Relaxed structures: ZnMoS4

In ZnMoS4, a fraction x of the Mo atoms was replaced by W. Every composition used one cell of 12 atoms with 2 of these sites, and the atoms and the lattice relaxed.

ZnMoS4 (P2/c), relaxed in r2SCAN+rVV10 (our DFT code):
{"group": "P2/c", "cell": {"a": 5.559, "b": 7.711, "c": 5.725, "beta": 95.5}, "sites": [["Mo", "2f", 0.5, 0.3174, 0.25], ["S", "4g", 0.2351, 0.1357, 0.0728], ["S", "4g", 0.2744, 0.4162, 0.5515], ["Zn", "2e", 0, 0.2574, 0.75]]}

ZnMoS4 (P2/c), relaxed in rVV10 (our DFT code):
{"group": "P2/c", "cell": {"a": 5.608, "b": 7.779, "c": 5.809, "beta": 94.85}, "sites": [["Mo", "2f", 0.5, 0.3161, 0.25], ["S", "4g", 0.2372, 0.1323, 0.0758], ["S", "4g", 0.273, 0.4157, 0.5521], ["Zn", "2e", 0, 0.2495, 0.75]]}

ZnMoS4 (P2/c), relaxed in optB88-vdW (VASP):
{"group": "P2/c", "cell": {"a": 5.589, "b": 7.767, "c": 5.774, "beta": 95.19}, "sites": [["Mo", "2f", 0.5, 0.3177, 0.25], ["S", "4g", 0.2366, 0.1344, 0.0757], ["S", "4g", 0.2741, 0.4171, 0.5516], ["Zn", "2e", 0, 0.2534, 0.75]]}

ZnMoS4 (P2/c), relaxed in r2SCAN+rVV10+SOC (our DFT code):
{"group": "P2/c", "cell": {"a": 5.56, "b": 7.712, "c": 5.724, "beta": 95.51}, "sites": [["Mo", "2f", 0.5, 0.3174, 0.25], ["S", "4g", 0.2352, 0.1357, 0.0727], ["S", "4g", 0.2744, 0.4163, 0.5515], ["Zn", "2e", 0, 0.2575, 0.75]]}

Zn2MoWS8 (P2), relaxed in rVV10 (our DFT code):
{"group": "P2", "cell": {"a": 5.616, "b": 7.789, "c": 5.818, "beta": 95.11}, "sites": [["Mo", "1c", 0.5, 0.3165, 0], ["S", "2e", 0.2366, 0.1333, 0.8258], ["S", "2e", 0.2414, 0.8679, 0.3242], ["S", "2e", 0.2709, 0.5843, 0.8004], ["S", "2e", 0.2745, 0.4151, 0.3023], ["W", "1d", 0.5, 0.6803, 0.5], ["Zn", "1a", 0, 0.7508, 0], ["Zn", "1b", 0, 0.251, 0.5]]}

Zn2MoWS8 (P2), relaxed in optB88-vdW (VASP):
{"group": "P2", "cell": {"a": 5.595, "b": 7.781, "c": 5.783, "beta": 95.44}, "sites": [["Mo", "1c", 0.5, 0.3182, 0], ["S", "2e", 0.236, 0.1355, 0.8256], ["S", "2e", 0.2404, 0.866, 0.3239], ["S", "2e", 0.2719, 0.5826, 0.8], ["S", "2e", 0.2752, 0.4166, 0.3015], ["W", "1d", 0.5, 0.6788, 0.5], ["Zn", "1a", 0, 0.7469, 0], ["Zn", "1b", 0, 0.2547, 0.5]]}

Zn2MoWS8 (P2), relaxed in r2SCAN+rVV10+SOC (our DFT code):
{"group": "P2", "cell": {"a": 5.572, "b": 7.718, "c": 5.735, "beta": 95.84}, "sites": [["Mo", "1c", 0.5, 0.3179, 0], ["S", "2e", 0.2348, 0.1369, 0.8223], ["S", "2e", 0.2399, 0.8642, 0.3209], ["S", "2e", 0.2723, 0.5839, 0.7992], ["S", "2e", 0.2758, 0.4157, 0.3012], ["W", "1d", 0.5, 0.6786, 0.5], ["Zn", "1a", 0, 0.7422, 0], ["Zn", "1b", 0, 0.26, 0.5]]}

Zn2MoWS8 (P2), relaxed in SCAN+rVV10 (VASP):
{"group": "P2", "cell": {"a": 5.543, "b": 7.727, "c": 5.721, "beta": 95.41}, "sites": [["Mo", "1c", 0.5, 0.3181, 0], ["S", "2e", 0.2347, 0.1369, 0.8232], ["S", "2e", 0.2393, 0.8639, 0.3225], ["S", "2e", 0.2722, 0.5837, 0.8008], ["S", "2e", 0.2754, 0.416, 0.3031], ["W", "1d", 0.5, 0.6788, 0.5], ["Zn", "1a", 0, 0.7456, 0], ["Zn", "1b", 0, 0.2562, 0.5]]}

ZnWS4 (P2/c), relaxed in r2SCAN+rVV10 (our DFT code):
{"group": "P2/c", "cell": {"a": 5.59, "b": 7.727, "c": 5.747, "beta": 96.22}, "sites": [["S", "4g", 0.2394, 0.1372, 0.0701], ["S", "4g", 0.274, 0.4156, 0.5487], ["W", "2f", 0.5, 0.3219, 0.25], ["Zn", "2e", 0, 0.2615, 0.75]]}

ZnWS4 (P2/c), relaxed in rVV10 (our DFT code):
{"group": "P2/c", "cell": {"a": 5.629, "b": 7.79, "c": 5.829, "beta": 95.37}, "sites": [["S", "4g", 0.2404, 0.1332, 0.0743], ["S", "4g", 0.2726, 0.415, 0.5505], ["W", "2f", 0.5, 0.3202, 0.25], ["Zn", "2e", 0, 0.251, 0.75]]}

ZnWS4 (P2/c), relaxed in optB88-vdW (VASP):
{"group": "P2/c", "cell": {"a": 5.604, "b": 7.791, "c": 5.793, "beta": 95.68}, "sites": [["S", "4g", 0.2397, 0.135, 0.074], ["S", "4g", 0.2733, 0.4168, 0.55], ["W", "2f", 0.5, 0.3216, 0.25], ["Zn", "2e", 0, 0.2545, 0.75]]}

ZnWS4 (P2/c), relaxed in r2SCAN+rVV10+SOC (our DFT code):
{"group": "P2/c", "cell": {"a": 5.589, "b": 7.724, "c": 5.746, "beta": 96.24}, "sites": [["S", "4g", 0.2395, 0.1371, 0.0702], ["S", "4g", 0.274, 0.4156, 0.5487], ["W", "2f", 0.5, 0.322, 0.25], ["Zn", "2e", 0, 0.2612, 0.75]]}
